Relaxed structures: Ca3Hf2TaN6

Films of Ca3Hf2TaN6 with (100) faces were cut to different thicknesses. Each has the bulk's composition, and bare surfaces. Indices refer to the conventional cell of the ordered crystal (C2/m). The in-plane lattice was held at the bulk's, and all atoms relaxed.

Ca3Hf2TaN6 (C2/m), relaxed in PBEsol:
{"group": "C2/m", "cell": {"a": 14.43, "b": 3.218, "c": 6.662, "beta": 106.0}, "sites": [["Ca", "2a", 0, 0, 0], ["Ca", "4i", 0.1665, 0.5, 0.3335], ["Hf", "4i", 0.1663, 0.5, 0.834], ["N", "4i", 0.0056, 0.5, 0.7228], ["N", "4i", 0.1543, 0, 0.5969], ["N", "4i", 0.1741, 0, 0.0643], ["Ta", "2c", 0, 0, 0.5]]}

The (100) surface of Ca3Hf2TaN6 (C2/m), 6.9 Å film, relaxed in r2SCAN:
12
Lattice="3.2384 0.0001 0 -0.001 6.7035 0 0 0 17.8304" pbc="T T F"
N 1.619 1.672 6.534
Ca -0.001 3.584 6.504
Hf 0 0.271 6.75
N 1.618 5.396 6.805
N 0 0.15 8.842
Ca 1.619 2.002 8.915
Ta 1.618 5.354 8.915
N -0.001 3.854 8.989
N 1.618 5.311 11.025
Hf -0.001 3.733 11.08
Ca 0 0.419 11.326
N 1.619 2.332 11.297

The (100) surface of Ca3Hf2TaN6 (C2/m), 6.9 Å film, relaxed in PBEsol:
12
Lattice="3.2177 0.0002 0 -0.0009 6.6624 0 0 0 17.8304" pbc="T T F"
N 1.609 1.671 6.548
Ca -0.001 3.564 6.527
Hf 0 0.268 6.763
N 1.608 5.362 6.807
N 0 0.15 8.851
Ca 1.609 1.99 8.915
Ta 1.608 5.321 8.915
N -0.001 3.829 8.979
N 1.608 5.279 11.023
Hf -0.001 3.711 11.067
Ca 0 0.415 11.304
N 1.608 2.308 11.283

The (100) surface of Ca3Hf2TaN6 (C2/m), 13.9 Å film, relaxed in r2SCAN:
24
Lattice="3.2384 0.0001 0 -0.001 6.7035 0 0 0 24.7673" pbc="T T F"
N 1.619 1.678 6.535
Ca -0.001 3.578 6.474
Hf 0 0.269 6.741
N 1.618 5.4 6.779
N 0 0.126 8.803
Ca 1.619 2.038 8.923
N -0.001 3.866 8.946
Ta 1.618 5.298 8.892
N 1.618 5.315 11.031
Ca 0 0.427 11.212
Hf -0.001 3.781 11.231
N 1.619 2.268 11.334
N -0.001 3.738 13.433
Hf 1.619 2.225 13.537
Ca 1.618 5.579 13.555
N 0 0.69 13.737
N 1.619 2.139 15.821
Ca -0.001 3.968 15.845
Ta 0 0.708 15.876
N 1.618 5.879 15.965
N 0 0.606 17.988
Hf 1.618 5.737 18.027
N -0.001 4.327 18.232
Ca 1.619 2.427 18.293

The (100) surface of Ca3Hf2TaN6 (C2/m), 13.9 Å film, relaxed in PBEsol:
24
Lattice="3.2177 0.0002 0 -0.0009 6.6624 0 0 0 24.7673" pbc="T T F"
Ca -0.001 3.559 6.518
N 1.609 1.678 6.572
Hf 0 0.267 6.774
N 1.608 5.366 6.806
N 0 0.129 8.831
Ca 1.608 2.024 8.945
Ta 1.608 5.268 8.917
N -0.001 3.839 8.962
N 1.608 5.29 11.044
Ca 0 0.425 11.222
Hf -0.001 3.757 11.237
N 1.608 2.248 11.336
N -0.001 3.721 13.431
Hf 1.608 2.212 13.53
Ca 1.608 5.543 13.545
N 0 0.679 13.723
N 1.608 2.13 15.805
Ca -0.001 3.945 15.822
Ta 0 0.701 15.85
N 1.608 5.839 15.936
N 0 0.603 17.961
Hf 1.608 5.702 17.993
Ca 1.608 2.409 18.249
N -0.001 4.291 18.195

The (100) surface of Ca3Hf2TaN6 (C2/m), 20.8 Å film, relaxed in r2SCAN:
36
Lattice="3.2384 0.0001 0 -0.001 6.7035 0 0 0 31.7042" pbc="T T F"
N 1.619 1.678 6.514
Ca -0.001 3.578 6.452
Hf 0 0.268 6.72
N 1.618 5.399 6.758
N 0 0.125 8.782
Ca 1.619 2.037 8.899
N -0.001 3.866 8.927
Ta 1.618 5.296 8.87
N 1.618 5.313 11.007
Ca 0 0.428 11.193
Hf -0.001 3.773 11.216
N 1.619 2.272 11.309
N -0.001 3.734 13.413
Hf 1.619 2.219 13.54
Ca 1.618 5.576 13.535
N 0 0.688 13.698
N 1.619 2.121 15.769
Ta 0 0.652 15.852
Ca -0.001 4.004 15.852
N 1.618 5.886 15.935
N 0 0.616 18.007
Ca 1.619 2.431 18.17
Hf 1.618 5.789 18.164
N -0.001 4.273 18.291
N 1.618 5.735 20.395
Ca 0 0.875 20.511
Hf -0.001 4.234 20.488
N 1.619 2.694 20.697
Ta 1.619 2.711 22.834
N -0.001 4.141 22.777
Ca 1.618 5.97 22.805
N 0 1.179 22.922
N 1.619 2.608 24.946
Hf 0 1.036 24.984
N 1.618 6.33 25.19
Ca -0.001 4.43 25.252

The (100) surface of Ca3Hf2TaN6 (C2/m), 20.8 Å film, relaxed in PBEsol:
36
Lattice="3.2177 0.0002 0 -0.0009 6.6624 0 0 0 31.7042" pbc="T T F"
Ca -0.001 3.558 6.516
N 1.609 1.677 6.57
Hf 0 0.266 6.772
N 1.608 5.365 6.805
N 0 0.129 8.831
Ca 1.608 2.024 8.941
Ta 1.608 5.267 8.915
N -0.001 3.839 8.964
N 1.608 5.288 11.041
Ca 0 0.427 11.222
Hf -0.001 3.752 11.242
N 1.608 2.252 11.334
N -0.001 3.718 13.433
Ca 1.608 5.541 13.545
Hf 1.608 2.206 13.551
N 0 0.679 13.708
N 1.608 2.112 15.775
Ta 0 0.648 15.852
Ca -0.001 3.979 15.852
N 1.608 5.847 15.929
N 0 0.617 17.996
Ca 1.608 2.417 18.159
Hf 1.608 5.752 18.153
N -0.001 4.24 18.272
N 1.608 5.706 20.371
Ca 0 0.868 20.482
Hf -0.001 4.206 20.462
N 1.608 2.67 20.663
N -0.001 4.119 22.74
Ta 1.608 2.691 22.789
Ca 1.608 5.935 22.763
N 0 1.167 22.874
Hf 0 1.029 24.932
N 1.608 2.593 24.899
N 1.608 6.281 25.134
Ca -0.001 4.4 25.188
